Relaxed structures from a DFT study of Pt on Zn's site in ZnInGaO4 (R3m)

They can include metastable forms and reference structures, such as a clean host or a free molecule. Learned potentials proposed many of the starting structures, and made any amorphous part.

A periodic cell (Ga25In25O100PtZn24, charge +1, atomic moments summing to 0.9 μB), relaxed in r2SCAN:
175
Lattice="-8.2766 -4.7785 8.5883 0 9.557 8.5883 -8.2766 4.7785 -8.5883" pbc="T T T"
O -8.387 4.846 -6.358
Ga -6.611 3.817 -6.066
Ga -10 3.734 -6.039
Ga -8.235 6.798 -6.038
O -6.69 3.863 -4.159
O -9.89 3.83 -4.133
O -8.262 6.651 -4.133
In -13.239 1.909 -3.056
In -8.273 10.511 -3.056
In -9.924 1.896 -3.042
In -6.628 1.908 -3.048
In -3.315 1.913 -3.036
In -11.576 4.776 -3.038
In -8.278 4.779 -2.974
In -4.967 4.785 -3.048
In -9.924 7.637 -3.038
In -6.605 7.647 -3.041
O -11.569 2.869 -1.988
O -8.271 2.858 -1.974
O -4.985 2.878 -1.993
O -9.93 5.733 -1.967
O -6.611 5.733 -1.973
O -8.27 8.585 -1.988
Zn -14.723 2.981 -0.07
Zn -9.942 11.259 -0.07
Zn -13.227 0.025 -0.005
Zn -11.536 2.873 -0.013
Zn -8.25 2.852 0.002
Zn -4.94 2.852 -0.014
Zn -9.917 5.725 0.009
Zn -6.596 5.717 0.002
Zn -13.208 5.763 -0.01
Zn -11.594 8.557 -0.01
Zn -8.257 8.553 -0.012
Zn -6.636 11.441 -0.005
Pt -0.223 0.132 0.18
O -3.267 1.886 0.541
O -13.196 1.924 0.564
O -9.908 1.904 0.559
O -6.594 1.899 0.554
O -11.578 4.778 0.561
O -8.26 4.768 0.552
O -4.941 4.76 0.554
O -9.927 7.637 0.561
O -6.604 7.628 0.559
O -8.264 10.465 0.564
Ga -11.586 -0.956 2.527
Ga -8.279 -0.957 2.528
Ga -4.976 -0.973 2.521
O -13.248 0.008 2.506
O -9.933 -0.002 2.511
O -6.62 -0.006 2.514
O -3.306 -0.025 2.458
Ga -13.214 1.923 2.534
Ga -9.916 1.909 2.531
Ga -6.604 1.906 2.524
Ga -3.287 1.898 2.517
O -11.562 2.871 2.516
O -8.258 2.86 2.506
O -4.938 2.851 2.497
O -1.633 2.877 2.46
Ga -14.873 4.816 2.534
Ga -11.573 4.779 2.536
Ga -8.263 4.77 2.529
Ga -4.953 4.766 2.524
Ga -1.646 4.797 2.521
O -13.216 5.745 2.531
O -9.915 5.724 2.509
O -6.606 5.721 2.506
O -3.305 5.737 2.514
Ga -13.244 7.647 2.545
Ga -9.925 7.633 2.536
Ga -6.611 7.632 2.531
Ga -3.31 7.649 2.528
O -11.583 8.573 2.531
O -8.267 8.577 2.517
O -4.965 8.603 2.511
Ga -11.607 10.473 2.535
Ga -8.272 10.482 2.534
Ga -4.965 10.511 2.527
O -6.631 11.469 2.508
O -14.847 2.909 2.553
O -9.942 11.403 2.554
O -11.595 -0.953 4.477
O -4.943 -0.952 4.464
O -8.28 -0.946 4.48
O -13.23 1.908 4.482
O -9.921 1.916 4.482
O -6.604 1.916 4.472
O -3.282 1.894 4.459
O -14.893 4.793 4.489
O -11.582 4.779 4.488
O -8.27 4.774 4.48
O -4.961 4.761 4.472
O -1.647 4.757 4.465
O -9.93 7.64 4.488
O -6.62 7.633 4.482
O -3.321 7.644 4.48
O -13.259 7.655 4.503
O -11.597 10.5 4.49
O -8.267 10.502 4.483
O -4.972 10.517 4.478
In -6.61 0.012 5.528
In -4.952 2.859 5.547
In -3.316 5.719 5.528
In -8.286 -2.84 5.562
In -9.932 0.014 5.552
In -11.58 2.871 5.561
In -8.266 2.868 5.554
In -13.238 5.74 5.563
In -9.927 5.731 5.557
In -6.617 5.724 5.554
In -14.908 8.607 5.608
In -11.59 8.594 5.563
In -8.276 8.592 5.561
In -4.978 8.595 5.553
In -1.683 8.596 5.563
O -9.94 -1.896 6.618
O -6.594 -1.892 6.58
O -11.587 0.956 6.613
O -8.262 0.956 6.611
O -4.948 0.952 6.607
O -13.242 3.826 6.616
O -9.923 3.822 6.618
O -6.608 3.815 6.615
O -3.299 3.809 6.607
O -14.914 6.695 6.627
O -11.587 6.689 6.623
O -8.272 6.682 6.618
O -4.958 6.676 6.611
O -1.659 6.657 6.581
O -13.255 9.568 6.628
O -9.934 9.554 6.616
O -6.622 9.556 6.614
O -3.327 9.556 6.62
Zn -9.914 -1.872 8.577
Zn -11.58 0.966 8.579
Zn -8.257 0.982 8.578
Zn -13.237 3.824 8.585
Zn -9.929 3.829 8.585
Zn -6.625 3.825 8.581
Zn -11.587 6.689 8.589
Zn -8.28 6.683 8.585
Zn -4.979 6.66 8.579
Zn -6.625 9.545 8.58
Zn -3.331 9.52 8.58
Zn -9.93 9.55 8.585
O -8.097 -2.664 9.112
O -9.912 0.026 9.145
O -1.733 8.343 9.114
O -11.595 8.604 9.15
O -8.278 8.594 9.15
O -4.977 8.571 9.145
O -6.592 0.058 9.159
O -11.582 2.873 9.15
O -8.278 2.881 9.159
O -4.976 2.873 9.16
O -13.249 5.74 9.15
O -9.936 5.736 9.157
O -6.633 5.728 9.159
O -3.345 5.68 9.159
O -14.884 8.592 9.153
O -8.264 0.976 11.127
Ga -8.276 2.884 11.129
O -9.933 3.825 11.115
O -6.62 3.822 11.114
Ga -9.932 5.734 11.124
Ga -6.635 5.726 11.129
O -11.586 6.689 11.108
O -8.279 6.689 11.115
O -4.977 6.669 11.127
O -8.278 2.909 13.104
O -9.929 5.732 13.086
O -6.658 5.714 13.103
O -8.372 4.835 15.321

A periodic cell (Ga25In25O100PtZn24, charge +3, atomic moments summing to 0.9 μB), relaxed in r2SCAN:
175
Lattice="-8.2766 -4.7785 8.5883 0 9.557 8.5883 -8.2766 4.7785 -8.5883" pbc="T T T"
Pt -8.367 4.726 -8.419
O -8.338 4.74 -6.355
Ga -6.568 3.825 -5.966
Ga -8.245 6.732 -5.967
Ga -10.016 3.769 -5.934
O -9.886 3.847 -4.075
O -6.676 3.866 -4.098
O -8.266 6.618 -4.099
In -13.23 1.919 -3.077
In -3.315 1.92 -3.061
In -8.271 10.504 -3.062
In -9.922 1.902 -2.994
In -6.623 1.91 -3.004
In -11.589 4.79 -2.994
In -4.951 4.794 -3.004
In -9.932 7.641 -3.004
In -6.6 7.648 -3.005
In -8.27 4.78 -2.888
O -11.581 2.869 -1.978
O -4.966 2.874 -1.982
O -8.27 8.595 -1.983
O -8.269 2.85 -1.942
O -9.941 5.745 -1.942
O -6.596 5.747 -1.946
Zn -3.478 0.046 -0.075
Zn -13.092 0.083 -0.067
Zn -14.749 2.958 -0.064
Zn -9.974 11.29 -0.073
Zn -11.532 2.899 -0.004
Zn -8.262 2.863 0.038
Zn -4.974 2.881 -0.006
Zn -9.927 5.747 0.038
Zn -6.596 5.747 0.031
Zn -8.266 8.583 -0.007
O -3.285 1.899 0.536
O -8.264 4.785 0.548
O -8.27 10.537 0.536
O -13.207 1.93 0.555
O -9.925 1.897 0.556
O -6.6 1.893 0.553
O -11.595 4.791 0.557
O -4.937 4.779 0.554
O -9.936 7.672 0.553
O -6.605 7.668 0.553
O -3.297 -0.026 2.426
O -1.597 2.841 2.394
O -9.945 11.485 2.428
O -6.614 11.528 2.402
Ga -11.567 -0.962 2.533
Ga -8.276 -0.959 2.529
Ga -4.985 -0.971 2.525
O -13.243 -0.003 2.471
O -9.929 -0.003 2.506
O -6.621 -0.006 2.511
Ga -13.222 1.922 2.536
Ga -9.922 1.911 2.53
Ga -6.61 1.909 2.524
Ga -3.296 1.905 2.52
O -14.898 2.866 2.471
O -11.578 2.871 2.503
O -8.265 2.866 2.488
O -4.94 2.856 2.489
Ga -14.892 4.797 2.533
Ga -11.581 4.785 2.53
Ga -8.267 4.782 2.524
Ga -4.955 4.777 2.521
Ga -1.638 4.789 2.522
O -13.242 5.735 2.507
O -9.925 5.742 2.489
O -6.608 5.74 2.487
O -3.292 5.731 2.503
Ga -13.245 7.645 2.527
Ga -3.306 7.647 2.521
Ga -9.927 7.654 2.523
Ga -6.616 7.653 2.521
O -11.59 8.6 2.511
O -8.271 8.625 2.488
O -4.959 8.617 2.503
Ga -11.609 10.499 2.525
Ga -8.272 10.524 2.521
Ga -4.948 10.52 2.523
O -11.598 -0.943 4.48
O -8.277 -0.942 4.481
O -4.933 -0.938 4.467
O -13.251 1.906 4.472
O -9.926 1.917 4.472
O -6.608 1.918 4.465
O -3.267 1.893 4.451
O -1.646 4.732 4.459
O -14.892 4.761 4.48
O -11.579 4.78 4.473
O -8.271 4.781 4.464
O -4.967 4.767 4.461
O -13.23 7.637 4.479
O -6.631 7.648 4.461
O -3.332 7.633 4.468
O -9.918 7.652 4.465
O -11.556 10.531 4.467
O -4.998 10.541 4.461
O -8.27 10.555 4.453
In -8.276 -2.834 5.542
In -9.926 0.018 5.548
In -6.614 0.018 5.527
In -11.571 2.876 5.549
In -8.27 2.877 5.541
In -4.963 2.866 5.535
In -13.224 5.731 5.547
In -9.919 5.734 5.542
In -6.626 5.731 5.54
In -3.325 5.714 5.518
In -14.868 8.584 5.534
In -11.568 8.596 5.526
In -8.274 8.601 5.537
In -4.99 8.596 5.518
In -1.698 8.575 5.525
O -9.921 -1.917 6.621
O -6.604 -1.907 6.591
O -11.572 0.966 6.617
O -8.264 0.961 6.602
O -4.966 0.964 6.611
O -13.226 3.832 6.616
O -9.922 3.828 6.608
O -6.613 3.823 6.601
O -3.315 3.817 6.604
O -14.898 6.703 6.618
O -11.576 6.697 6.602
O -8.272 6.695 6.603
O -4.966 6.688 6.591
O -1.663 6.663 6.583
O -9.925 9.55 6.611
O -13.232 9.568 6.589
O -6.626 9.553 6.605
O -3.334 9.56 6.581
Zn -5.007 6.663 8.549
Zn -9.978 -1.848 8.565
Zn -11.572 0.977 8.585
Zn -8.264 0.999 8.56
Zn -4.958 0.981 8.581
Zn -13.217 3.826 8.584
Zn -9.921 3.829 8.569
Zn -6.629 3.827 8.56
Zn -3.338 3.794 8.573
Zn -14.867 6.619 8.56
Zn -11.544 6.678 8.56
Zn -8.276 6.68 8.565
Zn -6.656 9.546 8.574
Zn -9.906 9.55 8.581
O -1.736 8.546 8.992
O -8.127 -2.921 9.065
O -9.898 0.012 9.142
O -6.628 0.012 9.147
O -3.352 5.721 9.142
O -13.218 5.759 9.141
O -11.581 8.59 9.145
O -4.994 8.57 9.141
O -14.872 8.754 9.064
O -11.57 2.878 9.151
O -8.273 2.881 9.158
O -4.987 2.874 9.153
O -9.92 5.73 9.158
O -6.635 5.724 9.156
O -8.28 8.581 9.152
O -8.266 0.975 11.127
Ga -8.273 2.881 11.12
O -9.927 3.825 11.132
O -6.62 3.824 11.135
Ga -9.918 5.729 11.122
Ga -6.636 5.724 11.119
O -11.565 6.688 11.125
O -8.274 6.688 11.129
O -4.985 6.676 11.135
O -8.277 2.898 13.106
O -9.904 5.719 13.107
O -6.658 5.715 13.11
O -8.327 4.75 15.364

A periodic cell (Ga9In9O36PtZn8, charge +1, atomic moments summing to 0.9 μB), relaxed in r2SCAN:
63
Lattice="-4.966 -8.6013 0 4.966 -8.6013 0 -1.6553 -4.7785 8.5883" pbc="T T T"
Pt 0.001 -0.268 0.177
O -3.052 -9.513 0.534
O 3.053 -9.513 0.532
O 1.625 -6.647 0.55
O -0.007 -15.284 0.561
O -1.642 -12.436 0.55
O 1.637 -12.445 0.553
O -0.001 -9.56 0.576
O -1.629 -6.643 0.572
O -0.001 -3.755 0.552
O 0.003 -17.34 2.227
Ga 0 -15.296 2.515
O -1.647 -14.347 2.505
O 1.653 -14.349 2.517
Ga -1.638 -12.436 2.508
Ga 1.651 -12.443 2.521
O -3.296 -11.466 2.488
O 0.016 -11.471 2.519
O 3.29 -11.467 2.466
Ga 0.006 -9.552 2.542
Ga -1.637 -6.66 2.545
Ga 1.645 -6.665 2.526
O 0.005 -5.691 2.52
Ga -0.005 -3.792 2.528
Ga -3.206 -9.58 2.556
Ga 3.211 -9.586 2.559
O -1.619 -8.562 2.571
O 1.629 -8.568 2.561
O 0.001 -15.402 4.423
O -1.657 -12.423 4.447
O -1.624 -18.161 4.467
O -3.318 -15.288 4.474
O 1.694 -12.456 4.491
O -4.998 -12.417 4.492
O 0.003 -9.572 4.491
O -3.342 -9.534 4.462
O -1.646 -6.66 4.5
In 1.637 -14.367 5.537
In -1.655 -14.348 5.488
In -3.308 -11.462 5.524
In 0.001 -11.474 5.521
In -1.65 -8.595 5.547
In 1.659 -8.612 5.539
In -0.011 -17.233 5.617
In 3.306 -11.492 5.596
In 0.017 -5.736 5.568
O -0.023 -13.399 6.548
O -1.665 -16.234 6.601
O -3.283 -13.361 6.574
O -4.97 -10.547 6.627
O -1.664 -10.504 6.597
O 1.662 -10.529 6.605
O -3.319 -7.652 6.617
O 0.011 -7.652 6.611
O -1.665 -4.886 6.729
Zn -3.171 -13.267 8.514
Zn -0.14 -13.277 8.498
Zn -4.933 -16.243 8.569
Zn -1.654 -16.234 8.576
Zn 1.614 -16.244 8.58
Zn -4.951 -10.526 8.584
Zn 1.636 -10.517 8.563
Zn -1.662 -10.433 8.564

A periodic cell (Ga9In9O36PtZn8, charge +4), relaxed in HSE06:
63
Lattice="-4.966 -8.6013 0 4.966 -8.6013 0 -1.6553 -4.7785 8.5883" pbc="T T T"
Pt -4.945 -8.601 0.167
O -0.013 -15.4 0.381
O -3.383 -9.504 0.386
O 3.408 -9.476 0.385
O -1.648 -12.405 0.561
O 1.646 -12.406 0.569
O -0.003 -9.556 0.561
O -1.612 -6.691 0.573
O 1.657 -6.678 0.553
O 0.032 -3.84 0.574
O 0.016 -17.199 2.231
O -1.583 -14.354 2.395
O 1.619 -14.359 2.392
O -3.302 -11.408 2.447
O 3.324 -11.408 2.396
O -1.693 -8.619 2.444
O 1.717 -8.635 2.393
Ga -1.634 -12.414 2.527
Ga 1.66 -12.415 2.541
O 0.021 -11.468 2.537
Ga 0.012 -9.563 2.527
Ga -1.641 -6.687 2.545
Ga 1.684 -6.693 2.512
O 0.019 -5.732 2.548
Ga 0.016 -3.818 2.546
Ga 0.011 -15.229 2.71
Ga -3.25 -9.58 2.731
Ga 3.271 -9.58 2.709
O -3.252 -15.313 4.435
O -1.58 -18.126 4.536
O 0.021 -15.355 4.537
O 1.739 -12.462 4.49
O -5.002 -12.403 4.5
O -1.678 -12.443 4.451
O 0.015 -9.51 4.45
O -1.682 -6.651 4.498
O -3.366 -9.513 4.558
In 0.002 -11.458 5.468
In 0.049 -5.75 5.452
In -1.658 -14.332 5.557
In 1.649 -14.34 5.595
In -3.304 -11.474 5.573
In 3.322 -11.442 5.594
In -1.637 -8.585 5.572
In 1.662 -8.582 5.556
In 0.004 -17.193 5.729
O -1.676 -16.222 6.623
O -3.326 -13.388 6.579
O 0 -13.357 6.573
O -1.638 -10.509 6.576
O 1.647 -10.505 6.572
O 0.011 -7.609 6.578
O -4.958 -10.534 6.657
O -3.278 -7.623 6.656
O -1.648 -4.774 6.805
Zn -3.164 -13.296 8.503
Zn -0.153 -13.284 8.503
Zn -1.638 -10.509 8.544
Zn 1.509 -10.412 8.501
Zn 0.011 -7.796 8.501
Zn -1.657 -16.235 8.577
Zn -4.795 -10.428 8.58
Zn -3.288 -7.817 8.579

A periodic cell (Ga9In9O36PtZn8, charge +3, net moment 1 μB), relaxed in HSE06:
63
Lattice="-4.966 -8.6013 0 4.966 -8.6013 0 -1.6553 -4.7785 8.5883" pbc="T T T"
Pt 4.885 -8.648 0.188
O 3.261 -9.594 0.421
O 0.123 -15.378 0.481
O -3.33 -9.401 0.489
O 1.664 -6.694 0.548
O -1.656 -12.403 0.557
O 1.628 -12.437 0.569
O -0.036 -9.558 0.564
O -1.6 -6.67 0.578
O 0.013 -3.818 0.565
O -0.068 -17.239 2.233
O -1.598 -14.351 2.394
O 3.301 -11.452 2.445
O -3.311 -11.416 2.438
O 1.671 -8.626 2.432
O 1.648 -14.349 2.473
Ga -1.642 -12.413 2.519
Ga 1.65 -12.43 2.547
O 0.015 -11.467 2.536
Ga -0.006 -9.561 2.537
O -1.673 -8.596 2.503
Ga -1.631 -6.674 2.549
Ga 1.674 -6.695 2.516
O 0.026 -5.724 2.535
Ga 0.003 -3.818 2.541
Ga 0.018 -15.247 2.63
Ga -3.267 -9.56 2.644
Ga 3.222 -9.61 2.672
O -3.276 -15.313 4.446
O -1.684 -12.44 4.443
O -1.625 -18.147 4.521
O -0.003 -15.364 4.484
O 1.706 -12.454 4.509
O -5.009 -12.416 4.5
O -3.375 -9.52 4.497
O 0.01 -9.53 4.476
O -1.666 -6.648 4.509
In -1.67 -14.34 5.535
In -3.313 -11.469 5.542
In -0.005 -11.465 5.5
In 0.029 -5.745 5.5
In 1.627 -14.354 5.569
In 3.306 -11.461 5.599
In -1.65 -8.588 5.553
In 1.648 -8.59 5.576
In -0.015 -17.206 5.663
O -1.673 -16.23 6.613
O -3.328 -13.378 6.574
O -0.026 -13.377 6.565
O -4.962 -10.534 6.622
O -1.658 -10.507 6.571
O 1.651 -10.514 6.607
O -3.305 -7.649 6.615
O -0.003 -7.61 6.604
O -1.71 -4.802 6.803
Zn -3.209 -13.286 8.51
Zn -0.145 -13.324 8.512
Zn -1.622 -10.495 8.546
Zn 0.001 -7.713 8.549
Zn -1.657 -16.237 8.574
Zn -4.824 -10.468 8.559
Zn 1.582 -10.453 8.555
Zn -3.324 -7.801 8.554

A periodic cell (Ga9In9O36PtZn8, charge +2, net moment 2 μB), relaxed in HSE06:
63
Lattice="-4.966 -8.6013 0 4.966 -8.6013 0 -1.6553 -4.7785 8.5883" pbc="T T T"
Pt -4.948 -8.612 0.172
O -0.019 -15.237 0.519
O -3.249 -9.592 0.526
O 3.254 -9.568 0.519
O 1.644 -6.684 0.547
O -1.656 -12.416 0.565
O 1.64 -12.416 0.563
O -0.008 -9.562 0.564
O -1.652 -6.692 0.567
O 0.003 -3.825 0.568
O 0.012 -17.21 2.205
O -1.649 -14.336 2.48
O 1.646 -14.335 2.477
Ga -1.65 -12.422 2.531
Ga 1.653 -12.423 2.54
O -3.315 -11.467 2.515
O 0.009 -11.473 2.534
O 3.306 -11.46 2.477
Ga 0.001 -9.562 2.531
O -1.658 -8.598 2.517
O 1.659 -8.606 2.48
Ga -1.652 -6.681 2.542
Ga 1.651 -6.687 2.518
O -0.001 -5.733 2.526
Ga -0.006 -3.83 2.543
Ga -0.004 -15.227 2.581
Ga -3.249 -9.593 2.599
Ga 3.252 -9.586 2.582
O -1.604 -18.131 4.462
O 0.002 -15.35 4.461
O -3.298 -15.299 4.459
O 1.7 -12.45 4.505
O -5.006 -12.431 4.505
O -1.662 -12.431 4.471
O -3.363 -9.527 4.478
O 0.002 -9.548 4.471
O -1.67 -6.651 4.504
In -1.665 -14.34 5.528
In -3.316 -11.472 5.538
In -0.005 -11.465 5.516
In -1.654 -8.594 5.539
In 1.653 -8.59 5.529
In 0.023 -5.748 5.53
In -0.006 -17.199 5.63
In 1.638 -14.348 5.563
In 3.313 -11.447 5.564
O -1.67 -16.238 6.6
O -3.318 -13.378 6.586
O -0.009 -13.384 6.575
O -4.968 -10.521 6.613
O -1.668 -10.504 6.58
O 1.656 -10.502 6.575
O -3.304 -7.639 6.613
O -0.004 -7.639 6.587
O -1.648 -4.784 6.777
Zn -3.236 -13.337 8.534
Zn -0.083 -13.338 8.536
Zn 1.578 -10.462 8.536
Zn 0 -7.732 8.536
Zn -1.663 -16.243 8.571
Zn -4.902 -10.471 8.572
Zn -1.666 -10.507 8.556
Zn -3.315 -7.723 8.572

A periodic cell (Ga9In9O36PtZn8, charge +1, net moment 1 μB), relaxed in HSE06:
63
Lattice="-4.966 -8.6013 0 4.966 -8.6013 0 -1.6553 -4.7785 8.5883" pbc="T T T"
Pt 4.751 -8.474 0.185
O 0.158 -15.107 0.527
O 3.234 -9.787 0.529
O 1.71 -6.722 0.542
O -1.668 -12.398 0.561
O 1.657 -12.425 0.573
O -3.306 -9.562 0.571
O -0.03 -9.561 0.561
O -1.606 -6.686 0.571
O 0.021 -3.869 0.572
O -0.11 -17.138 2.214
O -1.637 -14.324 2.471
Ga -1.657 -12.41 2.521
Ga 1.662 -12.428 2.543
O -3.326 -11.472 2.536
O 0.009 -11.474 2.514
Ga -3.298 -9.565 2.516
Ga -0.013 -9.563 2.521
O -1.66 -8.586 2.534
O 1.655 -8.623 2.47
Ga -1.622 -6.678 2.546
Ga 1.684 -6.706 2.525
O 0.039 -5.757 2.517
Ga 0.007 -3.858 2.546
Ga 0.029 -15.19 2.553
O 1.7 -14.324 2.569
O 3.323 -11.514 2.571
Ga 3.238 -9.633 2.552
O -3.381 -9.516 4.412
O -1.634 -18.141 4.455
O -3.296 -15.3 4.473
O -0.005 -15.318 4.455
O -4.997 -12.46 4.517
O -1.658 -12.429 4.469
O 1.653 -12.423 4.511
O 0.002 -9.552 4.468
O -1.641 -6.645 4.516
In -1.671 -14.336 5.545
In -3.317 -11.468 5.498
In -0.007 -11.464 5.546
In -1.659 -8.595 5.498
In 1.647 -8.586 5.543
In -0.017 -17.192 5.569
In 1.636 -14.336 5.557
In 3.301 -11.452 5.556
In 0 -5.734 5.598
O -1.661 -16.243 6.604
O -3.324 -13.368 6.602
O -0.024 -13.391 6.595
O -4.945 -10.503 6.563
O -1.679 -10.498 6.567
O 1.653 -10.485 6.593
O -3.307 -7.667 6.564
O -0.016 -7.64 6.602
O -1.753 -4.722 6.749
Zn -4.813 -10.455 8.513
Zn -3.284 -7.807 8.513
Zn -3.297 -19.07 8.564
Zn -1.652 -16.25 8.583
Zn -3.309 -13.355 8.567
Zn -0.03 -13.415 8.566
Zn -1.599 -10.547 8.555
Zn -0.022 -7.662 8.566

A periodic cell (Ga9In9O36PtZn8), relaxed in HSE06:
63
Lattice="-4.966 -8.6013 0 4.966 -8.6013 0 -1.6553 -4.7785 8.5883" pbc="T T T"
Zn 0.001 -11.47 0.002
Pt 4.571 -8.372 0.167
O 0.184 -15.07 0.532
O -1.651 -12.453 0.548
O 3.212 -9.828 0.533
O 0.027 -9.548 0.548
O 1.66 -6.693 0.545
O 1.674 -12.436 0.554
O -3.066 -9.699 0.624
O -1.6 -6.692 0.564
O 0.028 -3.871 0.565
O -0.124 -17.131 2.195
Ga 0.033 -15.203 2.522
O -1.644 -14.34 2.489
Ga -1.661 -12.427 2.494
Ga 1.659 -12.426 2.519
O 0.003 -11.47 2.473
Ga -3.273 -9.579 2.451
Ga 0 -9.551 2.494
Ga 3.251 -9.63 2.521
O 1.665 -8.609 2.488
Ga -1.62 -6.67 2.541
Ga 1.674 -6.7 2.521
O 0.029 -5.751 2.524
Ga 0 -3.863 2.541
O 1.706 -14.32 2.582
O -3.333 -11.518 2.6
O 3.322 -11.52 2.583
O -1.623 -8.557 2.6
O -1.64 -18.14 4.441
O -0.009 -15.314 4.441
O -3.391 -9.511 4.365
O -3.317 -15.288 4.48
O -5.019 -12.469 4.522
O -1.642 -12.432 4.454
O 1.624 -12.406 4.483
O 0.013 -9.565 4.454
O -1.644 -6.621 4.522
In -3.325 -11.465 5.438
In -1.666 -8.59 5.438
In -0.022 -17.189 5.541
In -1.679 -14.334 5.529
In 1.624 -14.321 5.537
In -0.015 -11.46 5.541
In 3.282 -11.449 5.538
In 1.643 -8.581 5.53
In -0.029 -5.718 5.644
O -4.941 -10.498 6.534
O -1.699 -10.486 6.535
O -3.31 -7.673 6.534
O -1.664 -16.241 6.597
O -3.321 -13.35 6.584
O -0.039 -13.385 6.58
O 1.64 -10.475 6.58
O -0.03 -7.651 6.584
O -1.815 -4.687 6.713
Zn -4.802 -10.47 8.482
Zn -1.617 -10.536 8.528
Zn -3.266 -7.809 8.482
Zn -3.284 -13.371 8.555
Zn 0.034 -13.387 8.556
Zn 1.678 -10.54 8.555
Zn 0.005 -7.674 8.555

A periodic cell (Ga9In9O36PtZn8, charge +4), relaxed in DD-RSH-CAM:
63
Lattice="-4.966 -8.6013 0 4.966 -8.6013 0 -1.6553 -4.7785 8.5883" pbc="T T T"
Pt 0.016 -17.201 0.179
O -0.009 -15.426 0.383
O -3.409 -9.489 0.386
O 3.433 -9.468 0.387
O -1.654 -12.408 0.566
O 1.653 -12.411 0.575
O -0.004 -9.55 0.566
O -1.614 -6.688 0.583
O 1.653 -6.676 0.562
O 0.029 -3.84 0.583
O 0.018 -17.199 2.228
O -1.58 -14.358 2.401
O 1.616 -14.361 2.403
O 3.323 -11.405 2.406
O -1.697 -8.62 2.45
O 1.723 -8.636 2.401
Ga -1.634 -12.415 2.524
Ga 1.661 -12.416 2.541
O 0.022 -11.469 2.529
O -3.305 -11.405 2.452
Ga 0.013 -9.562 2.524
Ga -1.643 -6.686 2.548
Ga 1.683 -6.693 2.513
Ga 0.013 -3.817 2.548
O 0.018 -5.732 2.551
Ga 0.013 -15.231 2.716
Ga -3.25 -9.58 2.739
Ga 3.275 -9.58 2.714
O -3.25 -15.314 4.432
O -1.674 -12.442 4.445
O 0.016 -9.514 4.444
O -1.583 -18.126 4.535
O 0.02 -15.352 4.537
O 1.737 -12.46 4.491
O -5.002 -12.407 4.502
O -1.678 -6.649 4.5
O -3.362 -9.515 4.557
In 0.056 -5.754 5.446
In 0 -11.457 5.465
In -1.658 -14.333 5.553
In 1.647 -14.343 5.588
In -3.302 -11.474 5.566
In 3.324 -11.439 5.587
In -1.635 -8.588 5.565
In 1.663 -8.582 5.552
In 0.004 -17.192 5.72
O -1.672 -16.224 6.616
O -3.323 -13.386 6.57
O 0.001 -13.358 6.564
O -4.957 -10.533 6.645
O -1.639 -10.509 6.569
O 1.648 -10.505 6.562
O -3.277 -7.624 6.645
O 0.01 -7.612 6.568
O -1.653 -4.77 6.826
Zn -3.166 -13.29 8.502
Zn -0.151 -13.28 8.502
Zn 1.505 -10.416 8.5
Zn 0.005 -7.798 8.501
Zn -1.657 -16.235 8.582
Zn -1.64 -10.509 8.552
Zn -4.8 -10.433 8.579
Zn -3.286 -7.811 8.577

A periodic cell (Ga9In9O36PtZn8, charge +3, net moment 1 μB), relaxed in DD-RSH-CAM:
63
Lattice="-4.966 -8.6013 0 4.966 -8.6013 0 -1.6553 -4.7785 8.5883" pbc="T T T"
Pt -0.071 -17.241 0.19
O 3.273 -9.588 0.436
O 0.122 -15.388 0.491
O -3.345 -9.399 0.497
O -1.658 -12.404 0.565
O 1.634 -12.437 0.575
O -0.034 -9.555 0.571
O -1.603 -6.671 0.587
O 1.662 -6.693 0.557
O 0.011 -3.821 0.574
O -0.066 -17.236 2.235
O -1.597 -14.353 2.398
O -3.312 -11.414 2.441
O 1.672 -8.627 2.438
O 1.644 -14.349 2.473
Ga -1.641 -12.414 2.52
Ga 1.65 -12.43 2.547
O 0.015 -11.468 2.532
O 3.301 -11.451 2.453
Ga -0.006 -9.562 2.536
O -1.677 -8.599 2.503
Ga 1.672 -6.695 2.517
O 0.023 -5.726 2.537
Ga 0.001 -3.819 2.543
Ga 0.017 -15.245 2.638
Ga -1.635 -6.674 2.55
Ga -3.267 -9.562 2.651
Ga 3.223 -9.609 2.672
O -3.275 -15.311 4.444
O -1.683 -12.44 4.44
O -1.624 -18.146 4.516
O -0.002 -15.362 4.485
O 1.707 -12.455 4.508
O -5.01 -12.419 4.501
O -3.374 -9.522 4.497
O 0.008 -9.532 4.472
O -1.666 -6.646 4.51
In -1.669 -14.34 5.531
In -3.313 -11.47 5.537
In -0.006 -11.465 5.494
In -1.65 -8.589 5.548
In 0.033 -5.748 5.494
In 1.626 -14.355 5.567
In 3.306 -11.458 5.591
In 1.648 -8.59 5.565
In -0.014 -17.205 5.656
O -1.673 -16.232 6.602
O -3.325 -13.378 6.564
O -0.027 -13.377 6.556
O -4.962 -10.531 6.611
O -1.658 -10.508 6.562
O 1.651 -10.511 6.594
O -3.306 -7.65 6.605
O -0.001 -7.614 6.593
O -1.71 -4.798 6.812
Zn -3.21 -13.285 8.512
Zn -0.137 -13.324 8.516
Zn -0.002 -7.723 8.548
Zn -1.657 -16.237 8.578
Zn -4.823 -10.467 8.558
Zn -1.626 -10.498 8.553
Zn 1.575 -10.452 8.554
Zn -3.32 -7.792 8.557
